NaYMn2O6 (Pmn21)

The starting structure is that of NaTmTi2O6 (Pmn21), with Ti replaced by Mn, and Tm replaced by Y.

Method
VASP relaxed the atoms and the lattice in PBE+U, with PBE PAW potentials (O, Na_pv, Mn_pv, Y_sv), a 520 eV cutoff, Gaussian smearing of 0.05 eV, U = 3.9 eV on Mn d and 3×4×4 k-points along the computed cell's own vectors. r2SCAN was run once at that geometry, with no U, from the same starting spins. The spins are collinear and spin–orbit coupling is left out, so no moment has an orbital part. An atom's moment is the part within a sphere round it, so the atoms' moments needn't add up to the cell's. In a test, such moments on V to Ni lay typically 0.2 to 0.4 μB from measured ordered moments. In a test, a search of spin orders like the one below ended with antiparallel spins for three in four known antiferromagnets, and with parallel ones for seven in eight ferromagnets.

Computing times, on virtual CPUs of a shared server
Method | k-points | Work | Runs | Total CPU time
PBE+U (VASP) | 3×4×4 | 1 cell of 20 atoms, relaxed | 4 | 48 min
r2SCAN (VASP) | 3×4×4 | 1 cell of 20 atoms, fixed geometry | 1 | 34 min
A total includes any relaxation, mostly from another method's geometry, and further runs for band edges, spin states, other properties or references, whose cells and meshes can differ.

The PBE+U formation energy is against the pure elements, each relaxed by the same method but with no U on Mn. It includes the fitted corrections of Wang et al. (2021) that the Materials Project uses: −0.687 eV for each O and −1.668 eV for each Mn. In a test on known compounds, such values lay typically 0.05 eV per atom from measured enthalpies, and over 0.18 in one case of ten. It doesn't show whether the crystal is stable against other compounds.

Structure
The crystal is orthorhombic, Pmn21 (No. 31), with a = 7.487 Å, b = 5.400 Å, c = 5.249 Å. These and the sites are of the conventional cell, and the computed one has 20 atoms.

Element | Site | Position | Spin moment in PBE+U (μB) | Spin moment in r2SCAN (μB)
O | 4b | 0.2981, 0.4494, 0.1968 | −0.07 | 0.01
O | 4b | 0.2061, 0.0394, 0.7919 | −0.07 | 0.02
O | 2a | 0, 0.2243, 0.4180 | −0.08 | 0.01
O | 2a | 0, 0.7291, 0.0957 | −0.06 | 0.02
Na | 2a | 0, 0.2946, 0.9908 | 0.00 | 0.00
Mn | 4b | 0.2505, 0.7421, 0.0013 | 3.16 | 2.87
Y | 2a | 0, 0.8121, 0.5155 | 0.02 | 0.02

Results
Property | Method and value
Net spin moment of the 20-atom cell | PBE+U gives 12.00 μB, r2SCAN gives 11.99 μB
Formation energy | PBE+U gives −2.390 eV/atom
Volume | PBE+U gives 10.61 Å³ per atom

In PBE+U the state given has parallel spins, and a gap at the computed k-points. Its spins started with sizes of 5 μB on Mn. The crystal was first relaxed from a start with parallel spins, and two other patterns of signs were then tried at that geometry. The first state is the one given. The nearest other had antiparallel spins that cancel, and lay 11 meV per atom of Mn above it. An order that wasn't tried may lie lower. The relaxation kept the symmetry of the atoms and their starting spins. Any distortions of under 0.02 Å were then averaged out.